Computed properties of CaMgScAg3 (I4/mmm)

This crystal was derived from Ca2ScAg3 (P4/mmm) by replacing 50% of the Ca by Mg in an ordered pattern.

How was it computed?
We optimised the atoms and lattice with plane-wave r2SCAN in our DFT code, keeping the symmetry. For comparison we relaxed it with the hybrid HSE06 (our DFT code) and PBEsol (our DFT code).

Computing times, on virtual CPUs of a shared Intel Xeon server
Method | k-points | One run
r2SCAN (our DFT code) | 7×7×7 | 2.7 min on 2 CPUs
PBEsol (our DFT code) | 7×7×7 | 3.1 min on 1 CPU
r2SCAN+D3(BJ)-ATM (our DFT code) | 7×7×7 | 3 min on 1 CPU
HSE12s (our DFT code) | 7×7×7 | 5 min on 16 CPUs
HSE06 (our DFT code) | 7×7×7 | 4.8 min on 16 CPUs
One run is the wall time to compute the 12-atom cell from scratch, at fixed geometry with those k-points, plus any analysis of its bands, orbitals and charges, which differs between methods.

HSE06 tends to make a metal's bands too wide and its moments too large, so a GGA is often nearer to measurement. The density of states is a broadened average over interpolated bands, and can be 20% or more from the value at the Fermi level itself.

Where are the atoms?
The crystal is tetragonal (I4/mmm). Its primitive cell in POSCAR format:
CaMgScAg3
1.0
-3.4653 3.4653 0
-3.4653 -3.4653 0
3.4653 0 10.5311
Ca Mg Sc Ag
2 2 2 6
Direct
0.1673 0.1673 0.3345
0.8327 0.8327 0.6655
0.6597 0.6597 0.3195
0.3403 0.3403 0.6805
0 0 0
0.5 0.5 0
0.25 0.75 0.5
0.75 0.25 0.5
0.0754 0.5754 0.1508
0.5754 0.0754 0.1508
0.4246 0.9246 0.8492
0.9246 0.4246 0.8492

What is known of its stability?
At 0 K, r2SCAN finds no imaginary vibration at the zone centre. Its r2SCAN energy of mixing from Ca2ScAg3 and Mg2ScAg3 in the P4/mmm structure is +14 meV/atom.

What does the calculation predict?
Formation energy (eV/atom): r2SCAN gives −0.239, HSE06 gives −0.234, PBEsol gives −0.264
Volume per atom (Å³): r2SCAN gives 21.08, HSE06 gives 21.65, PBEsol gives 20.46
Bulk modulus (GPa): PBEsol gives 62
Density of states within 0.4 eV of E_F (states/eV per atom): r2SCAN gives 0.54, HSE06 gives 0.47, PBEsol gives 0.59

It has no band gap in r2SCAN. It has none in HSE12s or HSE06 either. GAM in the program VASP disagrees on the formation energy, giving −0.079 eV/atom.